Relaxed structures: LiTaO3

In LiTaO3, one Li atom in 8 was replaced by Be or Ca. All runs used one cell of 40 atoms, in which the atoms and the lattice relaxed.

Be substituting for Li in LiTaO3 (R3c), 1 in 8, spin-polarized, relaxed in r2SCAN (VASP):
{"group": "R3", "cell": {"a": 10.187, "c": 13.904}, "sites": [["Be", "3a", 0, 0, 0.0387], ["Li", "3a", 0, 0, 0.5007], ["Li", "9b", 0.0021, 0.497, 0.4977], ["Li", "9b", 0.1655, 0.3337, 0.3338], ["O", "9b", 0.0168, 0.6708, 0.2088], ["O", "9b", 0.0212, 0.1702, 0.2115], ["O", "9b", 0.0242, 0.3542, 0.7085], ["O", "9b", 0.0248, 0.8483, 0.7064], ["O", "9b", 0.1456, 0.475, 0.2086], ["O", "9b", 0.1595, 0.1572, 0.0424], ["O", "9b", 0.1649, 0.0192, 0.8689], ["O", "9b", 0.1652, 0.1479, 0.378], ["Ta", "3a", 0, 0, 0.2862], ["Ta", "3a", 0, 0, 0.7814], ["Ta", "9b", 0.0002, 0.4992, 0.7856], ["Ta", "9b", 0.1688, 0.3377, 0.6153]]}

Be substituting for Li in LiTaO3 (R3c), 1 in 8, spin-polarized, relaxed in PBEsol (VASP):
{"group": "R3", "cell": {"a": 10.197, "c": 13.87}, "sites": [["Be", "3a", 0, 0, 0.0385], ["Li", "3a", 0, 0, 0.5035], ["Li", "9b", 0.0012, 0.497, 0.4984], ["Li", "9b", 0.1654, 0.3347, 0.3342], ["O", "9b", 0.0175, 0.6705, 0.2083], ["O", "9b", 0.0222, 0.17, 0.2111], ["O", "9b", 0.0252, 0.3553, 0.708], ["O", "9b", 0.0254, 0.8493, 0.7058], ["O", "9b", 0.1442, 0.4736, 0.2083], ["O", "9b", 0.1602, 0.1577, 0.0421], ["O", "9b", 0.1648, 0.0198, 0.8685], ["O", "9b", 0.1654, 0.1473, 0.3775], ["Ta", "3a", 0, 0, 0.2869], ["Ta", "3a", 0, 0, 0.7817], ["Ta", "9b", 0.0004, 0.4997, 0.786], ["Ta", "9b", 0.169, 0.3382, 0.6159]]}

Ca substituting for Li in LiTaO3 (R3c), 1 in 8, spin-polarized, relaxed in r2SCAN (VASP):
{"group": "R3", "cell": {"a": 10.491, "c": 13.742}, "sites": [["Ca", "3a", 0, 0, 0.0285], ["Li", "3a", 0, 0, 0.4954], ["Li", "9b", 0.0019, 0.5083, 0.503], ["Li", "9b", 0.1624, 0.8274, 0.3363], ["O", "9b", 0.0216, 0.3537, 0.7063], ["O", "9b", 0.0249, 0.1661, 0.1969], ["O", "9b", 0.0271, 0.8591, 0.7136], ["O", "9b", 0.0343, 0.6723, 0.21], ["O", "9b", 0.1258, 0.6727, 0.7103], ["O", "9b", 0.1509, 0.4803, 0.2078], ["O", "9b", 0.1596, 0.1392, 0.3701], ["O", "9b", 0.1631, 0.0253, 0.8829], ["Ta", "3a", 0, 0, 0.2785], ["Ta", "3a", 0, 0, 0.7884], ["Ta", "9b", 0.0084, 0.5038, 0.2845], ["Ta", "9b", 0.1698, 0.343, 0.1159]]}

Ca substituting for Li in LiTaO3 (R3c), 1 in 8, spin-polarized, relaxed in PBEsol (VASP):
{"group": "R3", "cell": {"a": 10.494, "c": 13.713}, "sites": [["Ca", "3a", 0, 0, 0.0283], ["Li", "3a", 0, 0, 0.4957], ["Li", "9b", 0.0015, 0.5068, 0.5048], ["Li", "9b", 0.1622, 0.8272, 0.3379], ["O", "9b", 0.0225, 0.3543, 0.7059], ["O", "9b", 0.0255, 0.166, 0.1964], ["O", "9b", 0.028, 0.8598, 0.7132], ["O", "9b", 0.0349, 0.6721, 0.2093], ["O", "9b", 0.126, 0.6721, 0.7094], ["O", "9b", 0.1498, 0.4796, 0.2071], ["O", "9b", 0.1601, 0.1383, 0.3693], ["O", "9b", 0.1629, 0.0259, 0.8825], ["Ta", "3a", 0, 0, 0.2786], ["Ta", "3a", 0, 0, 0.789], ["Ta", "9b", 0.0084, 0.5036, 0.285], ["Ta", "9b", 0.1696, 0.3424, 0.1163]]}
